Computed properties of Hf2Ru6B (Fm-3m)

Hf2Ru6B was built from Nb2Ru6B (Fm-3m) by replacing Nb by Hf.

r2SCAN: meta-GGA DFT (our DFT code), gave the structure
HSE06: hybrid DFT (our DFT code), relaxed for itself

Computing times, on virtual CPUs of a shared AMD EPYC server
Method | k-points | One run
r2SCAN (our DFT code) | 7×7×7 | 29 s on 1 CPU
SCAN+rVV10 (VASP) | 7×7×7 | not given
r2SCAN+SOC (our DFT code) | 7×7×7 | 98 s on 2 CPUs
HSE12 (our DFT code) | 7×7×7 | 52 s on 8 CPUs
HSE06 (our DFT code) | 7×7×7 | 50 s on 8 CPUs
One run is the wall time to compute the 9-atom cell from scratch, at fixed geometry with those k-points, plus any analysis of its bands, orbitals and charges, which differs between methods.

The resistivity is only the part that phonons cause in a perfect, ordered crystal, by the Boltzmann equation with harmonic phonons and no thermal expansion. In tests, half of 74 compounds measured 1.1 to 2 times r2SCAN's value, or 1.2 to 2.1 times PBEsol's, in part from their defects. A quarter measured more, carbides often several times as much, and a few about a third less than was computed. Spin-orbit coupling is left out, and can matter with Hf: in tests with Ta, W, Re, Ir and Pt, leaving it out put the resistivity 4 to 36% low. With a mean free path under about 3 nm a real metal's resistivity begins to saturate. That is left out, and may be why PBEsol puts titanium's and vanadium's about 25% high. Vanadium's is 60% high in r2SCAN, which makes its coupling too strong. HSE06 tends to make a metal's bands too wide and its moments too large, so a GGA is often nearer to measurement.

data_Hf2Ru6B
_symmetry_space_group_name_H-M 'Fm-3m'
_symmetry_Int_Tables_number 225
_cell_length_a 8
_cell_length_b 8
_cell_length_c 8
_cell_angle_alpha 90
_cell_angle_beta 90
_cell_angle_gamma 90
loop_
_atom_site_label
_atom_site_fract_x
_atom_site_fract_y
_atom_site_fract_z
B1 0 0 0
Hf1 0.25 0.25 0.25
Ru1 0 0 0.2612

Formation energy (eV/atom): r2SCAN gives −0.417, HSE06 gives −0.506
Volume per atom (Å³): r2SCAN gives 14.22, HSE06 gives 14.05
Resistivity from phonons at 300 K (mean over directions), in μΩ cm: r2SCAN gives 42.1
Bulk modulus (GPa): HSE06 gives 268

It has no band gap in r2SCAN, and the states at the Fermi level are mainly Ru d. It has none in HSE12 or HSE06 either.

At 0 K, r2SCAN finds no imaginary vibration in a supercell of 72 atoms.